Relaxed structures: Cu2BiSbS4

In Cu2BiSbS4, every S atom was replaced by O or Te. Each began in the structure of Cu2BiSbS4, and the atoms and the lattice relaxed within its symmetry.

Cu2BiSbS4 (P21/m), relaxed in PBE+D3(BJ) (VASP):
{"group": "P2_1/m", "cell": {"a": 6.091, "b": 3.83, "c": 14.23, "beta": 90.13}, "sites": [["Bi", "2e", 0.2741, 0.25, 0.5601], ["Cu", "2e", 0.2488, 0.75, 0.8328], ["Cu", "2e", 0.2524, 0.25, 0.3243], ["S", "2e", 0.1245, 0.25, 0.1741], ["S", "2e", 0.1385, 0.75, 0.4005], ["S", "2e", 0.3753, 0.75, 0.6827], ["S", "2e", 0.3762, 0.25, 0.9057], ["Sb", "2e", 0.2247, 0.75, 0.0577]]}
